Relaxed structures: ZrSnTe4

In ZrSnTe4, every Zr atom was replaced by Ti or Hf. Each began in the structure of ZrSnTe4, and the atoms and the lattice relaxed within its symmetry.

ZrSnTe4 (P3m1), relaxed in rVV10 (our DFT code):
{"group": "P3m1", "cell": {"a": 4.111, "c": 13.537}, "sites": [["Sn", "1c", "2/3", "1/3", 0.1231], ["Te", "1a", 0, 0, 0.4972], ["Te", "1a", 0, 0, 0.9873], ["Te", "1b", "1/3", "2/3", 0.2577], ["Te", "1c", "2/3", "1/3", 0.7572], ["Zr", "1b", "1/3", "2/3", 0.6275]]}

ZrSnTe4 (P3m1), relaxed in LDA (GPAW):
{"group": "P3m1", "cell": {"a": 3.955, "c": 12.914}, "sites": [["Sn", "1c", "2/3", "1/3", 0.1224], ["Te", "1a", 0, 0, 0.4933], ["Te", "1a", 0, 0, 0.9831], ["Te", "1b", "1/3", "2/3", 0.2597], ["Te", "1c", "2/3", "1/3", 0.7631], ["Zr", "1b", "1/3", "2/3", 0.6285]]}

ZrSnTe4 (P3m1), relaxed in vdW-DF3-opt1 (Quantum ESPRESSO):
{"group": "P3m1", "cell": {"a": 4.022, "c": 13.283}, "sites": [["Sn", "1c", "2/3", "1/3", 0.1226], ["Te", "1a", 0, 0, 0.4956], ["Te", "1a", 0, 0, 0.9856], ["Te", "1b", "1/3", "2/3", 0.258], ["Te", "1c", "2/3", "1/3", 0.76], ["Zr", "1b", "1/3", "2/3", 0.6281]]}

ZrSnTe4 (P3m1), relaxed in HSE06+D3(BJ) (our DFT code):
{"group": "P3m1", "cell": {"a": 3.972, "c": 12.883}, "sites": [["Sn", "1c", "2/3", "1/3", 0.1227], ["Te", "1a", 0, 0, 0.4918], ["Te", "1a", 0, 0, 0.9858], ["Te", "1b", "1/3", "2/3", 0.2582], ["Te", "1c", "2/3", "1/3", 0.7634], ["Zr", "1b", "1/3", "2/3", 0.6281]]}

TiSnTe4 (P3m1), relaxed in r2SCAN+D3(BJ) (our DFT code):
{"group": "P3m1", "cell": {"a": 3.968, "c": 13.342}, "sites": [["Sn", "1c", "2/3", "1/3", 0.1231], ["Te", "1a", 0, 0, 0.5059], ["Te", "1a", 0, 0, 0.9881], ["Te", "1b", "1/3", "2/3", 0.2574], ["Te", "1c", "2/3", "1/3", 0.7481], ["Ti", "1b", "1/3", "2/3", 0.6275]]}

TiSnTe4 (P3m1), relaxed in vdW-DF3-opt1 (Quantum ESPRESSO):
{"group": "P3m1", "cell": {"a": 3.944, "c": 13.027}, "sites": [["Sn", "1c", "2/3", "1/3", 0.1225], ["Te", "1a", 0, 0, 0.5034], ["Te", "1a", 0, 0, 0.9797], ["Te", "1b", "1/3", "2/3", 0.2636], ["Te", "1c", "2/3", "1/3", 0.7524], ["Ti", "1b", "1/3", "2/3", 0.6284]]}

TiSnTe4 (P3m1), relaxed in HSE06+D3(BJ) (our DFT code):
{"group": "P3m1", "cell": {"a": 3.897, "c": 12.626}, "sites": [["Sn", "1c", "2/3", "1/3", 0.1225], ["Te", "1a", 0, 0, 0.5001], ["Te", "1a", 0, 0, 0.9808], ["Te", "1b", "1/3", "2/3", 0.2631], ["Te", "1c", "2/3", "1/3", 0.7553], ["Ti", "1b", "1/3", "2/3", 0.6282]]}

HfSnTe4 (P3m1), relaxed in rVV10 (our DFT code):
{"group": "P3m1", "cell": {"a": 4.102, "c": 13.606}, "sites": [["Hf", "1b", "1/3", "2/3", 0.6272], ["Sn", "1c", "2/3", "1/3", 0.1233], ["Te", "1a", 0, 0, 0.4992], ["Te", "1a", 0, 0, 0.988], ["Te", "1b", "1/3", "2/3", 0.2577], ["Te", "1c", "2/3", "1/3", 0.7546]]}

HfSnTe4 (P3m1), relaxed in LDA (GPAW):
{"group": "P3m1", "cell": {"a": 3.949, "c": 13.0}, "sites": [["Hf", "1b", "1/3", "2/3", 0.6282], ["Sn", "1c", "2/3", "1/3", 0.1225], ["Te", "1a", 0, 0, 0.4958], ["Te", "1a", 0, 0, 0.9843], ["Te", "1b", "1/3", "2/3", 0.2592], ["Te", "1c", "2/3", "1/3", 0.7599]]}

HfSnTe4 (P3m1), relaxed in vdW-DF3-opt1 (Quantum ESPRESSO):
{"group": "P3m1", "cell": {"a": 4.011, "c": 13.413}, "sites": [["Hf", "1b", "1/3", "2/3", 0.6277], ["Sn", "1c", "2/3", "1/3", 0.1228], ["Te", "1a", 0, 0, 0.4984], ["Te", "1a", 0, 0, 0.9871], ["Te", "1b", "1/3", "2/3", 0.2576], ["Te", "1c", "2/3", "1/3", 0.7564]]}

HfSnTe4 (P3m1), relaxed in HSE06+D3(BJ) (our DFT code):
{"group": "P3m1", "cell": {"a": 3.973, "c": 12.968}, "sites": [["Hf", "1b", "1/3", "2/3", 0.6275], ["Sn", "1c", "2/3", "1/3", 0.1231], ["Te", "1a", 0, 0, 0.4936], ["Te", "1a", 0, 0, 0.9875], ["Te", "1b", "1/3", "2/3", 0.2578], ["Te", "1c", "2/3", "1/3", 0.7605]]}

TiSnTe4 (P3m1), held on the lattice of ZrSnTe4, relaxed in r2SCAN+D3(BJ) (our DFT code):
{"group": "P3m1", "cell": {"a": 4.053, "c": 13.604}, "sites": [["Sn", "1c", "2/3", "1/3", 0.1227], ["Te", "1a", 0, 0, 0.5106], ["Te", "1a", 0, 0, 0.9922], ["Te", "1b", "1/3", "2/3", 0.2526], ["Te", "1c", "2/3", "1/3", 0.744], ["Ti", "1b", "1/3", "2/3", 0.6278]]}

TiSnTe4 (P3m1), held on the lattice of ZrSnTe4, relaxed in rVV10 (our DFT code):
{"group": "P3m1", "cell": {"a": 4.111, "c": 13.528}, "sites": [["Sn", "1c", "2/3", "1/3", 0.1224], ["Te", "1a", 0, 0, 0.5091], ["Te", "1a", 0, 0, 0.9852], ["Te", "1b", "1/3", "2/3", 0.2584], ["Te", "1c", "2/3", "1/3", 0.7465], ["Ti", "1b", "1/3", "2/3", 0.6283]]}

TiSnTe4 (P3m1), held on the lattice of ZrSnTe4, relaxed in LDA (GPAW):
{"group": "P3m1", "cell": {"a": 3.955, "c": 12.912}, "sites": [["Sn", "1c", "2/3", "1/3", 0.1208], ["Te", "1a", 0, 0, 0.5073], ["Te", "1a", 0, 0, 0.9802], ["Te", "1b", "1/3", "2/3", 0.2595], ["Te", "1c", "2/3", "1/3", 0.7522], ["Ti", "1b", "1/3", "2/3", 0.63]]}

TiSnTe4 (P3m1), held on the lattice of ZrSnTe4, relaxed in vdW-DF3-opt1 (Quantum ESPRESSO):
{"group": "P3m1", "cell": {"a": 4.022, "c": 13.283}, "sites": [["Sn", "1c", "2/3", "1/3", 0.1214], ["Te", "1a", 0, 0, 0.5086], ["Te", "1a", 0, 0, 0.9834], ["Te", "1b", "1/3", "2/3", 0.2581], ["Te", "1c", "2/3", "1/3", 0.7492], ["Ti", "1b", "1/3", "2/3", 0.6293]]}

TiSnTe4 (P3m1), held on the lattice of ZrSnTe4, relaxed in HSE06+D3(BJ) (our DFT code):
{"group": "P3m1", "cell": {"a": 3.973, "c": 12.876}, "sites": [["Sn", "1c", "2/3", "1/3", 0.1221], ["Te", "1a", 0, 0, 0.5045], ["Te", "1a", 0, 0, 0.9846], ["Te", "1b", "1/3", "2/3", 0.2585], ["Te", "1c", "2/3", "1/3", 0.7517], ["Ti", "1b", "1/3", "2/3", 0.6286]]}
